Relaxed structures: Sr2LuBiO6

Films of Sr2LuBiO6 with (010) faces were cut to different thicknesses. Each has the bulk's composition, and bare surfaces. The in-plane lattice was held at the bulk's, and all atoms relaxed.

Sr2LuBiO6 (P21/c), relaxed in HSE06:
{"group": "P2_1/c", "cell": {"a": 5.846, "b": 5.944, "c": 10.158, "beta": 125.03}, "sites": [["Bi", "2d", 0.5, 0, 0.5], ["Lu", "2a", 0, 0, 0], ["O", "4e", 0.171, 0.5281, 0.7573], ["O", "4e", 0.2601, 0.2027, 0.5448], ["O", "4e", 0.3468, 0.7157, 0.5468], ["Sr", "4e", 0.2599, 0.5402, 0.2501]]}

Sr2LuBiO6 (P21/c), relaxed in PBEsol:
{"group": "P2_1/c", "cell": {"a": 5.832, "b": 5.939, "c": 10.135, "beta": 125.04}, "sites": [["Bi", "2d", 0.5, 0, 0.5], ["Lu", "2a", 0, 0, 0], ["O", "4e", 0.1645, 0.5301, 0.7546], ["O", "4e", 0.2589, 0.2043, 0.5473], ["O", "4e", 0.3471, 0.7121, 0.5486], ["Sr", "4e", 0.2609, 0.5426, 0.25]]}

Sr2LuBiO6 (P21/c), relaxed in r2SCAN+D4:
{"group": "P2_1/c", "cell": {"a": 5.846, "b": 5.936, "c": 10.152, "beta": 125.08}, "sites": [["Bi", "2d", 0.5, 0, 0.5], ["Lu", "2a", 0, 0, 0], ["O", "4e", 0.1692, 0.5271, 0.7555], ["O", "4e", 0.2586, 0.2042, 0.5451], ["O", "4e", 0.3448, 0.7138, 0.5464], ["Sr", "4e", 0.2597, 0.5402, 0.2501]]}

The (010) surface of Sr2LuBiO6 (P21/c), 5.9 Å film, relaxed in HSE06:
20
Lattice="5.8461 -0.0007 0 -0.0139 8.3171 0 0 0 18.4884" pbc="T T F"
O 4.207 4.05 6.732
O 4.072 0.109 6.811
Sr 3.13 6.303 7.158
Sr 2.838 2.043 7.49
O 0.376 2.146 7.757
Lu 5.631 0.072 8.123
Bi 5.676 4.112 8.08
O 5.373 6.173 8.268
O 1.824 4.47 8.413
O 1.887 7.945 8.605
O 4.817 3.786 9.883
O 4.754 0.311 10.075
O 2.457 2.014 10.22
Lu 2.701 4.23 10.365
Bi 2.746 8.271 10.409
O 3.293 6.304 10.731
Sr 5.754 6.201 10.998
Sr 0.214 2.145 11.331
O 1.143 4.267 11.677
O 1.277 8.209 11.756

The (010) surface of Sr2LuBiO6 (P21/c), 5.9 Å film, relaxed in PBEsol:
20
Lattice="5.8317 0 0 -0.0127 8.2976 0 0 0 18.4884" pbc="T T F"
O 4.167 4.038 6.723
O 4.063 0.113 6.839
Sr 3.124 6.294 7.159
Sr 2.837 2.04 7.533
O 0.393 2.117 7.748
Lu 5.621 0.079 8.137
Bi 5.661 4.101 8.075
O 5.339 6.182 8.283
O 1.854 4.471 8.415
O 1.873 7.903 8.59
O 4.795 3.755 9.899
O 4.776 0.322 10.073
O 2.43 2.033 10.206
Lu 2.699 4.227 10.351
Bi 2.739 8.25 10.414
O 3.303 6.266 10.74
Sr 5.747 6.189 10.955
Sr 0.215 2.146 11.329
O 1.14 4.262 11.649
O 1.245 8.187 11.766

The (010) surface of Sr2LuBiO6 (P21/c), 5.9 Å film, relaxed in r2SCAN:
20
Lattice="5.8586 0.0004 0 -0.0123 8.3277 0 0 0 18.4884" pbc="T T F"
O 4.198 4.053 6.726
O 4.087 0.11 6.816
Sr 3.127 6.313 7.16
Sr 2.85 2.045 7.522
O 0.378 2.134 7.773
Lu 5.646 0.072 8.119
Bi 5.689 4.119 8.072
O 5.389 6.195 8.263
O 1.847 4.475 8.428
O 1.885 7.961 8.598
O 4.82 3.797 9.891
O 4.782 0.311 10.061
O 2.466 2.031 10.225
Lu 2.711 4.236 10.369
Bi 2.754 8.283 10.416
O 3.301 6.298 10.716
Sr 5.773 6.209 10.967
Sr 0.204 2.149 11.328
O 1.152 4.274 11.672
O 1.262 8.217 11.763

The (010) surface of Sr2LuBiO6 (P21/c), 5.9 Å film, relaxed in r2SCAN+D4:
20
Lattice="5.8454 0.0004 0 -0.0122 8.3086 0 0 0 18.4884" pbc="T T F"
O 4.189 4.044 6.724
O 4.081 0.11 6.812
Sr 3.118 6.298 7.15
Sr 2.844 2.041 7.517
O 0.378 2.129 7.768
Lu 5.634 0.071 8.121
Bi 5.676 4.11 8.075
O 5.37 6.182 8.271
O 1.845 4.469 8.427
O 1.883 7.937 8.594
O 4.812 3.783 9.894
O 4.773 0.315 10.061
O 2.454 2.027 10.217
Lu 2.705 4.226 10.367
Bi 2.747 8.264 10.413
O 3.295 6.283 10.72
Sr 5.76 6.195 10.972
Sr 0.201 2.144 11.338
O 1.152 4.264 11.676
O 1.261 8.199 11.764

The (010) surface of Sr2LuBiO6 (P21/c), 8.9 Å film, relaxed in HSE06:
30
Lattice="5.8461 -0.0007 0 -0.0139 8.3171 0 0 0 21.4576" pbc="T T F"
O 3.872 0.081 6.814
O 4.102 4.02 6.791
O 0.519 2.146 7.502
Sr 3.043 6.294 7.515
Lu 5.678 0.084 7.733
O 5.644 6.188 7.828
Sr 2.936 2.015 7.853
Bi 5.758 4.083 7.884
O 1.742 4.42 8.783
O 1.752 7.991 9.033
O 4.679 0.329 9.587
O 4.771 3.797 9.634
Sr 0.052 6.338 10.411
Bi 2.923 0 10.729
O 2.45 2.033 10.651
Lu 2.916 4.158 10.729
O 3.382 6.284 10.807
Sr 5.781 1.978 11.047
O 1.061 4.519 11.824
O 1.153 7.987 11.871
O 4.08 0.325 12.424
O 4.09 3.897 12.675
O 0.188 2.129 13.63
Bi 0.074 4.233 13.574
Sr 2.896 6.301 13.605
Lu 0.155 8.232 13.725
Sr 2.789 2.022 13.942
O 5.314 6.17 13.956
O 1.96 8.236 14.644
O 1.731 4.297 14.667

The (010) surface of Sr2LuBiO6 (P21/c), 8.9 Å film, relaxed in PBEsol:
30
Lattice="5.8317 0 0 -0.0127 8.2976 0 0 0 21.4576" pbc="T T F"
O 4.042 4.006 6.795
O 3.862 0.096 6.85
O 0.545 2.122 7.494
Sr 3.038 6.284 7.523
Lu 5.672 0.094 7.746
O 5.603 6.201 7.816
Sr 2.938 2.018 7.91
Bi 5.741 4.074 7.867
O 1.746 4.448 8.824
O 1.733 7.95 9.012
O 4.702 0.35 9.591
O 4.745 3.773 9.637
Sr 0.064 6.304 10.388
O 2.413 2.049 10.635
Bi 2.916 0 10.729
Lu 2.909 4.149 10.729
O 3.406 6.248 10.822
Sr 5.755 1.994 11.069
O 1.074 4.525 11.821
O 1.117 7.948 11.867
O 4.086 0.348 12.446
O 4.073 3.849 12.633
Sr 2.881 6.28 13.547
O 0.215 2.097 13.642
Bi 0.078 4.224 13.591
Lu 0.147 8.204 13.712
Sr 2.781 2.014 13.935
O 5.274 6.176 13.964
O 1.957 8.202 14.608
O 1.777 4.291 14.662

The (010) surface of Sr2LuBiO6 (P21/c), 8.9 Å film, relaxed in r2SCAN:
30
Lattice="5.8586 0.0004 0 -0.0123 8.3277 0 0 0 21.4576" pbc="T T F"
O 3.881 0.087 6.825
O 4.077 4.03 6.788
O 0.518 2.134 7.509
Sr 3.039 6.304 7.536
Lu 5.688 0.087 7.732
O 5.66 6.213 7.818
Sr 2.945 2.023 7.886
Bi 5.766 4.092 7.863
O 1.744 4.429 8.815
O 1.739 8.017 9.021
O 4.7 0.337 9.58
O 4.766 3.804 9.625
Sr 0.055 6.332 10.41
Bi 2.929 0 10.729
O 2.457 2.05 10.672
Lu 2.923 4.164 10.729
O 3.389 6.278 10.785
Sr 5.791 1.996 11.047
O 1.08 4.524 11.833
O 1.146 7.991 11.877
O 4.107 0.311 12.436
O 4.102 3.899 12.643
O 0.186 2.115 13.64
Bi 0.08 4.236 13.595
Sr 2.901 6.306 13.572
Lu 0.158 8.241 13.726
Sr 2.808 2.024 13.921
O 5.328 6.194 13.949
O 1.965 8.241 14.633
O 1.769 4.298 14.669

The (010) surface of Sr2LuBiO6 (P21/c), 8.9 Å film, relaxed in r2SCAN+D4:
30
Lattice="5.8454 0.0004 0 -0.0122 8.3086 0 0 0 21.4576" pbc="T T F"
O 3.869 0.088 6.828
O 4.063 4.02 6.793
O 0.521 2.129 7.508
Sr 3.026 6.289 7.535
Lu 5.677 0.087 7.732
O 5.65 6.199 7.817
Sr 2.939 2.018 7.894
Bi 5.754 4.082 7.865
O 1.74 4.421 8.821
O 1.733 7.996 9.024
O 4.69 0.339 9.58
O 4.756 3.793 9.626
Sr 0.056 6.317 10.408
Bi 2.923 0 10.729
O 2.448 2.045 10.671
Lu 2.917 4.155 10.729
O 3.386 6.264 10.786
Sr 5.777 1.992 11.049
O 1.077 4.516 11.831
O 1.143 7.97 11.878
O 4.1 0.313 12.434
O 4.093 3.888 12.637
O 0.184 2.11 13.641
Bi 0.08 4.227 13.592
Sr 2.894 6.291 13.564
Lu 0.157 8.222 13.726
Sr 2.807 2.02 13.922
O 5.313 6.18 13.95
O 1.964 8.221 14.63
O 1.77 4.289 14.665

The (010) surface of Sr2LuBiO6 (P21/c), 11.9 Å film, relaxed in HSE06:
40
Lattice="5.8461 -0.0007 0 -0.0139 8.3171 0 0 0 24.4269" pbc="T T F"
O 3.866 0.09 6.842
O 4.088 4.029 6.764
O 0.497 2.152 7.499
Sr 3.032 6.297 7.498
Lu 5.668 0.086 7.778
Sr 2.917 2.038 7.812
O 5.611 6.193 7.84
Bi 5.742 4.097 7.865
O 1.722 4.434 8.773
O 1.739 7.95 9.026
O 4.696 0.332 9.643
O 4.776 3.825 9.62
O 2.427 2.028 10.537
Sr 0.057 6.298 10.479
Bi 2.907 0.015 10.703
Lu 2.899 4.137 10.7
O 3.381 6.291 10.817
Sr 5.799 2.06 11.069
O 1.22 7.971 11.931
O 1.137 4.523 11.988
O 4.067 0.364 12.439
O 4.15 3.812 12.496
Sr 2.869 6.219 13.358
O 0.465 2.133 13.61
Bi 5.823 4.174 13.724
Lu 5.815 8.296 13.727
Sr 2.987 2.139 13.948
O 5.343 6.186 13.89
O 1.766 4.491 14.784
O 1.846 7.984 14.807
O 4.669 3.791 15.401
O 4.652 0.275 15.654
O 2.695 2.035 16.587
Lu 2.738 4.245 16.649
Sr 5.833 6.196 16.615
Bi 2.812 8.256 16.562
Sr 0.116 2.139 16.929
O 3.413 6.31 16.928
O 0.936 4.248 17.585
O 1.158 8.188 17.663

The (010) surface of Sr2LuBiO6 (P21/c), 11.9 Å film, relaxed in PBEsol:
40
Lattice="5.8317 0 0 -0.0127 8.2976 0 0 0 24.4269" pbc="T T F"
O 4.027 4.019 6.773
O 3.849 0.1 6.886
O 0.518 2.124 7.488
Sr 3.025 6.282 7.522
Lu 5.659 0.094 7.787
Bi 5.724 4.086 7.85
O 5.578 6.205 7.831
Sr 2.915 2.044 7.868
O 1.724 4.452 8.818
O 1.714 7.909 9.015
O 4.753 3.797 9.626
O 4.727 0.344 9.651
O 2.398 2.042 10.514
Sr 0.075 6.272 10.453
Bi 2.904 0.014 10.704
Lu 2.896 4.129 10.704
O 3.407 6.253 10.814
Sr 5.785 2.065 11.082
O 1.206 7.92 11.948
O 1.148 4.528 11.969
O 4.071 0.38 12.458
O 4.128 3.772 12.478
Sr 2.863 6.213 13.345
O 0.497 2.104 13.613
Bi 5.814 4.163 13.723
Lu 5.806 8.278 13.722
O 5.308 6.191 13.913
Sr 2.998 2.123 13.974
O 1.805 4.493 14.776
O 1.831 7.946 14.8
O 4.637 3.76 15.412
O 4.647 0.303 15.609
O 2.669 2.056 16.596
Lu 2.737 4.242 16.64
Sr -0.008 6.192 16.559
Bi 2.802 8.235 16.577
Sr 0.115 2.133 16.905
O 3.428 6.273 16.939
O 0.926 4.249 17.54
O 1.104 8.167 17.654

The (010) surface of Sr2LuBiO6 (P21/c), 11.9 Å film, relaxed in r2SCAN:
40
Lattice="5.8586 0.0004 0 -0.0123 8.3277 0 0 0 24.4269" pbc="T T F"
O 4.066 4.037 6.761
O 3.876 0.094 6.854
O 0.499 2.137 7.508
Sr 3.03 6.303 7.516
Lu 5.681 0.087 7.772
Sr 2.928 2.044 7.848
Bi 5.754 4.105 7.844
O 5.629 6.217 7.827
O 1.726 4.444 8.806
O 1.728 7.97 9.016
O 4.724 0.333 9.636
O 4.774 3.831 9.61
O 2.439 2.044 10.543
Sr 0.066 6.296 10.471
Bi 2.917 0.015 10.703
Lu 2.911 4.145 10.702
O 3.394 6.285 10.801
Sr 5.817 2.07 11.062
O 1.222 7.974 11.944
O 1.154 4.524 11.978
O 4.089 0.36 12.449
O 4.157 3.81 12.483
Sr 2.882 6.234 13.365
O 0.471 2.121 13.626
Bi 5.84 4.179 13.723
Lu 5.834 8.309 13.725
O 5.362 6.208 13.884
Sr 3.002 2.132 13.956
O 1.789 4.497 14.791
O 1.838 7.995 14.817
O 4.664 3.806 15.411
O 4.661 0.28 15.62
O 2.706 2.053 16.6
Sr -0.007 6.208 16.579
Bi 2.818 8.268 16.583
Lu 2.745 4.251 16.655
Sr 0.107 2.139 16.911
O 3.422 6.301 16.919
O 0.94 4.257 17.573
O 1.131 8.201 17.666

The (010) surface of Sr2LuBiO6 (P21/c), 11.9 Å film, relaxed in r2SCAN+D4:
40
Lattice="5.8454 0.0004 0 -0.0122 8.3086 0 0 0 24.4269" pbc="T T F"
O 4.053 4.027 6.77
O 3.864 0.094 6.859
O 0.502 2.132 7.512
Sr 3.019 6.288 7.519
Lu 5.67 0.087 7.776
Bi 5.741 4.095 7.85
O 5.619 6.203 7.829
Sr 2.924 2.039 7.86
O 1.722 4.436 8.816
O 1.723 7.95 9.021
O 4.714 0.335 9.639
O 4.763 3.82 9.614
O 2.43 2.039 10.546
Sr 0.067 6.281 10.473
Bi 2.91 0.015 10.706
Lu 2.904 4.136 10.705
O 3.39 6.27 10.806
Sr 5.804 2.065 11.065
O 1.218 7.954 11.945
O 1.152 4.516 11.978
O 4.08 0.362 12.449
O 4.147 3.799 12.482
Sr 2.875 6.219 13.362
O 0.474 2.116 13.621
Bi 5.827 4.169 13.721
Lu 5.821 8.291 13.722
O 5.347 6.194 13.881
Sr 2.995 2.127 13.954
O 1.786 4.489 14.788
O 1.835 7.974 14.812
O 4.652 3.796 15.406
O 4.65 0.282 15.611
O 2.702 2.049 16.597
Sr -0.005 6.193 16.567
Bi 2.812 8.249 16.577
Lu 2.741 4.241 16.651
Sr 0.102 2.134 16.908
O 3.418 6.286 16.915
O 0.936 4.248 17.568
O 1.124 8.182 17.657
